Relaxed structures: Y2InN3

One point defect at a time was put into Y2InN3: In vacancy; Y-on-In antisite; F interstitial. The perfect cell has 24 atoms. Its lattice was held, and the atoms relaxed.

Y2InN3 (P-3m1), relaxed in r2SCAN (VASP):
{"group": "P-3m1", "cell": {"a": 3.436, "c": 8.193}, "sites": [["In", "1b", 0, 0, 0.5], ["N", "1a", 0, 0, 0], ["N", "2d", "1/3", "2/3", 0.6619], ["Y", "2d", "1/3", "2/3", 0.1738]]}

A neutral Y-on-In antisite in Y2InN3 (P-3m1), 24-atom cell, relaxed in r2SCAN (VASP):
{"group": "P-3m1", "cell": {"a": 6.871, "c": 8.193}, "sites": [["In", "3f", 0, 0.5, 0.5], ["N", "1a", 0, 0, 0], ["N", "2d", "1/3", "2/3", 0.3409], ["N", "3e", 0, 0.5, 0], ["N", "6i", 0.1659, 0.3318, 0.6666], ["Y", "1b", 0, 0, 0.5], ["Y", "2d", "1/3", "2/3", 0.8248], ["Y", "6i", 0.1676, 0.3351, 0.1702]]}

A neutral Y-on-In antisite in Y2InN3 (P-3m1), 24-atom cell, relaxed in PBEsol (Quantum ESPRESSO):
{"group": "P-3m1", "cell": {"a": 6.837, "c": 8.119}, "sites": [["In", "3f", 0, 0.5, 0.5], ["N", "1a", 0, 0, 0], ["N", "2d", "1/3", "2/3", 0.3405], ["N", "3e", 0, 0.5, 0], ["N", "6i", 0.1653, 0.3307, 0.6678], ["Y", "1b", 0, 0, 0.5], ["Y", "2d", "1/3", "2/3", 0.8247], ["Y", "6i", 0.1675, 0.3351, 0.1702]]}
